Computed properties of BaCa2La (P4/mmm)

The starting structure is a calculated one from the Alexandria database (agm003171699).

Structure relaxed by PBEsol in our DFT code. Also run on that structure: the hybrid HSE06 (our DFT code). Relaxed separately: the machine-learned potential PET-OMAD-S and r2SCAN (our DFT code).

Computing times, on virtual CPUs of a shared AMD EPYC server
Method | k-points | One run
PBEsol (our DFT code) | 9×9×4 | 14 s on 1 CPU
r2SCAN (our DFT code) | 9×9×4 | 20 s on 1 CPU
MS1 (VASP) | 9×9×4 | not given
HSE06 (our DFT code) | 7×7×3 | 31 s on 2 CPUs
PET-OMAD-S | n/a | under 1 s on 1 CPU
One run is the wall time to compute the 4-atom cell from scratch, at fixed geometry with those k-points, plus any analysis of its bands, orbitals and charges, which differs between methods.

The Fermi velocity is from interpolated bands, which at times puts it 10 to 20% too low. HSE06 tends to make a metal's bands too wide and its moments too large, so a GGA is often nearer to measurement. The density of states is a broadened average over interpolated bands, and can be 20% or more from the value at the Fermi level itself.

Tetragonal, P4/mmm (No. 123), with a = 4.285 Å, c = 9.389 Å
Ca 2h (1/2, 1/2, 0.277)
Ba 1a (0, 0, 0)
La 1b (0, 0, 1/2)

Formation energy (eV/atom): PBEsol gives 0.085, PET-OMAD-S gives 0.133, r2SCAN gives 0.069
Volume per atom (Å³): PBEsol gives 43.11, PET-OMAD-S gives 42.80, r2SCAN gives 46.61
Bulk modulus (GPa): PBEsol gives 17, PET-OMAD-S gives 16, r2SCAN gives 16
Density of states at E_F (states/eV per atom): PBEsol gives 1.35, HSE06 gives 0.92, r2SCAN gives 1.28
Shear modulus (GPa): PBEsol gives 10, PET-OMAD-S gives 14, r2SCAN gives 10
Debye temperature from elasticity (K): PBEsol gives 162, PET-OMAD-S gives 188, r2SCAN gives 162
Highest phonon at Γ (cm⁻¹): PBEsol gives 147, PET-OMAD-S gives 133, r2SCAN gives 142
Mean Fermi velocity (10⁵ m/s): PBEsol gives 2.1, HSE06 gives 2.4, r2SCAN gives 2.1

It has no band gap in PBEsol. It has none in HSE06 either.

At 0 K, PBEsol finds an imaginary vibration in a supercell of 288 atoms, which may only come from too few k-points, though local-orbital BLYP in the program SIESTA finds no imaginary vibration at the zone centre. In PBEsol it is unstable against its elements.